Relaxed structures: V3Sn

In V3Sn, a fraction x of the Sn atoms was replaced by Ge. Every composition used one cell of 8 atoms with 2 of these sites, and the atoms and the lattice relaxed.

V3Sn (Pm-3n), relaxed in r2SCAN+D3(BJ) (our DFT code):
{"group": "Pm-3n", "cell": {"a": 4.905}, "sites": [["Sn", "2a", 0, 0, 0], ["V", "6c", 0, 0.5, 0.25]]}

V6SnGe (Pm-3), relaxed in AM05 (VASP):
{"group": "Pm-3", "cell": {"a": 4.802}, "sites": [["Ge", "1a", 0, 0, 0], ["Sn", "1b", 0.5, 0.5, 0.5], ["V", "6f", 0, 0.5, 0.2363]]}

V6SnGe (Pm-3), relaxed in TM (VASP):
{"group": "Pm-3", "cell": {"a": 4.839}, "sites": [["Ge", "1a", 0, 0, 0], ["Sn", "1b", 0.5, 0.5, 0.5], ["V", "6f", 0, 0.5, 0.2395]]}

V3Ge (Pm-3n), relaxed in r2SCAN+D3(BJ) (our DFT code):
{"group": "Pm-3n", "cell": {"a": 4.706}, "sites": [["Ge", "2a", 0, 0, 0], ["V", "6c", 0, 0.5, 0.25]]}
